Relaxed structures: HfZrN2

Films of HfZrN2 with (11-20) faces were cut to different thicknesses. Each has the bulk's composition, and bare surfaces. Indices refer to the conventional cell of the ordered crystal (P63/mmc). The in-plane lattice was held at the bulk's, and all atoms relaxed.

The (11-20) surface of HfZrN2 (P63/mmc), 4.8 Å film, relaxed in r2SCAN:
24
Lattice="10.7707 0 0 0 5.5294 0 0 0 16.1712" pbc="T T F"
Zr 8.078 0.459 6.521
Hf 0 2.765 6.517
Hf 5.385 2.765 6.517
Zr 2.693 5.071 6.521
N 1.243 1.024 6.598
N 4.143 1.024 6.598
N 6.628 4.506 6.598
N 9.528 4.506 6.598
Hf 0 0 8.086
Hf 5.385 0 8.086
N 6.576 1.83 8.086
N 9.58 1.83 8.086
Zr 2.693 2.012 8.086
Zr 8.078 3.517 8.086
N 1.19 3.699 8.086
N 4.195 3.699 8.086
Zr 8.078 0.459 9.65
N 1.243 1.024 9.573
N 4.143 1.024 9.573
N 6.628 4.506 9.573
N 9.528 4.506 9.573
Zr 2.693 5.071 9.65
Hf 0 2.765 9.654
Hf 5.385 2.765 9.654

The (11-20) surface of HfZrN2 (P63/mmc), 4.8 Å film, relaxed in PBEsol:
24
Lattice="10.6757 0 0 0 5.4927 0 0 0 16.1712" pbc="T T F"
Hf 0 2.746 6.548
Hf 5.338 2.746 6.548
Zr 8.007 0.503 6.565
N 1.242 1.011 6.593
N 4.096 1.011 6.593
N 6.579 4.482 6.593
N 9.434 4.482 6.593
Zr 2.669 4.99 6.565
Hf 0 0 8.086
Hf 5.338 0 8.086
N 6.543 1.812 8.086
N 9.47 1.812 8.086
Zr 2.669 1.984 8.086
Zr 8.007 3.509 8.086
N 1.205 3.681 8.086
N 4.132 3.681 8.086
Zr 8.007 0.503 9.606
N 1.242 1.011 9.578
N 4.096 1.011 9.578
Hf 0 2.746 9.623
Hf 5.338 2.746 9.623
N 6.579 4.482 9.578
N 9.434 4.482 9.578
Zr 2.669 4.99 9.606

The (11-20) surface of HfZrN2 (P63/mmc), 6.3 Å film, relaxed in r2SCAN:
32
Lattice="10.7707 0 0 0 5.5294 0 0 0 17.7568" pbc="T T F"
Zr 8.078 0.472 6.504
Zr 2.693 5.057 6.504
N 1.232 1.004 6.612
N 4.153 1.004 6.612
Hf 0 2.765 6.586
Hf 5.385 2.765 6.586
N 6.617 4.525 6.612
N 9.539 4.525 6.612
Hf 0 0 8.006
Hf 5.385 0 8.006
N 6.623 1.793 7.989
N 9.533 1.793 7.989
N 1.238 3.736 7.989
N 4.147 3.736 7.989
Zr 2.693 1.986 8.085
Zr 8.078 3.543 8.085
Zr 8.078 0.778 9.672
Zr 2.693 4.751 9.672
N 1.238 0.972 9.768
N 4.147 0.972 9.768
Hf 0 2.765 9.751
Hf 5.385 2.765 9.751
N 6.623 4.558 9.768
N 9.533 4.558 9.768
N 6.617 1.761 11.145
N 9.539 1.761 11.145
N 1.232 3.769 11.145
N 4.153 3.769 11.145
Hf 0 0 11.171
Hf 5.385 0 11.171
Zr 2.693 2.293 11.252
Zr 8.078 3.237 11.252

The (11-20) surface of HfZrN2 (P63/mmc), 6.3 Å film, relaxed in PBEsol:
32
Lattice="10.6757 0 0 0 5.4927 0 0 0 17.7568" pbc="T T F"
Zr 8.007 0.496 6.526
Zr 2.669 4.997 6.526
N 1.234 0.995 6.614
N 4.103 0.995 6.614
Hf 0 2.746 6.621
Hf 5.338 2.746 6.621
N 6.572 4.498 6.614
N 9.441 4.498 6.614
Hf 0 0 8.016
Hf 5.338 0 8.016
N 6.589 1.779 7.997
N 9.425 1.779 7.997
N 1.251 3.714 7.997
N 4.087 3.714 7.997
Zr 2.669 1.971 8.092
Zr 8.007 3.521 8.092
Zr 8.007 0.775 9.665
Hf 0 2.746 9.741
Hf 5.338 2.746 9.741
Zr 2.669 4.718 9.665
N 1.251 0.968 9.76
N 4.087 0.968 9.76
N 6.589 4.525 9.76
N 9.425 4.525 9.76
Hf 0 0 11.136
Hf 5.338 0 11.136
N 6.572 1.751 11.143
N 9.441 1.751 11.143
N 1.234 3.741 11.143
N 4.103 3.741 11.143
Zr 2.669 2.25 11.231
Zr 8.007 3.242 11.231

The (11-20) surface of HfZrN2 (P63/mmc), 7.9 Å film, relaxed in r2SCAN:
40
Lattice="10.7707 0 0 0 5.5294 0 0 0 19.3424" pbc="T T F"
Zr 8.078 0.52 6.531
Hf 0 2.765 6.548
Hf 5.385 2.765 6.548
Zr 2.693 5.009 6.531
N 1.237 0.993 6.604
N 4.148 0.993 6.604
N 6.622 4.537 6.604
N 9.534 4.537 6.604
Hf 0 0 8.035
Hf 5.385 0 8.035
N 6.62 1.819 7.99
N 9.536 1.819 7.99
N 1.234 3.71 7.99
N 4.151 3.71 7.99
Zr 2.693 1.942 8.057
Zr 8.078 3.587 8.057
Zr 8.078 0.841 9.671
N 1.256 0.989 9.671
N 4.13 0.989 9.671
Hf 0 2.765 9.671
Hf 5.385 2.765 9.671
N 6.641 4.54 9.671
N 9.515 4.54 9.671
Zr 2.693 4.688 9.671
Hf 0 0 11.308
Hf 5.385 0 11.308
Zr 2.693 1.942 11.285
Zr 8.078 3.587 11.285
N 6.62 1.819 11.352
N 9.536 1.819 11.352
N 1.234 3.71 11.352
N 4.151 3.71 11.352
N 1.237 0.993 12.738
N 4.148 0.993 12.738
N 6.622 4.537 12.738
N 9.534 4.537 12.738
Zr 8.078 0.52 12.812
Hf 0 2.765 12.794
Hf 5.385 2.765 12.794
Zr 2.693 5.009 12.812

The (11-20) surface of HfZrN2 (P63/mmc), 7.9 Å film, relaxed in PBEsol:
40
Lattice="10.6757 0 0 0 5.4927 0 0 0 19.3424" pbc="T T F"
Zr 8.007 0.543 6.567
N 1.235 0.983 6.609
N 4.102 0.983 6.609
Hf 0 2.746 6.593
Hf 5.338 2.746 6.593
N 6.573 4.51 6.609
N 9.44 4.51 6.609
Zr 2.669 4.949 6.567
Hf 0 0 8.05
Hf 5.338 0 8.05
N 6.583 1.805 8.007
N 9.43 1.805 8.007
N 1.245 3.688 8.007
N 4.093 3.688 8.007
Zr 2.669 1.93 8.066
Zr 8.007 3.563 8.066
Zr 8.007 0.829 9.671
N 1.265 0.979 9.671
N 4.073 0.979 9.671
Hf 0 2.746 9.671
Hf 5.338 2.746 9.671
N 6.603 4.513 9.671
N 9.41 4.513 9.671
Zr 2.669 4.663 9.671
Hf 0 0 11.293
Hf 5.338 0 11.293
N 6.583 1.805 11.335
N 9.43 1.805 11.335
Zr 2.669 1.93 11.276
Zr 8.007 3.563 11.276
N 1.245 3.688 11.335
N 4.093 3.688 11.335
N 1.235 0.983 12.734
N 4.102 0.983 12.734
Hf 0 2.746 12.75
Hf 5.338 2.746 12.75
N 6.573 4.51 12.734
N 9.44 4.51 12.734
Zr 8.007 0.543 12.775
Zr 2.669 4.949 12.775
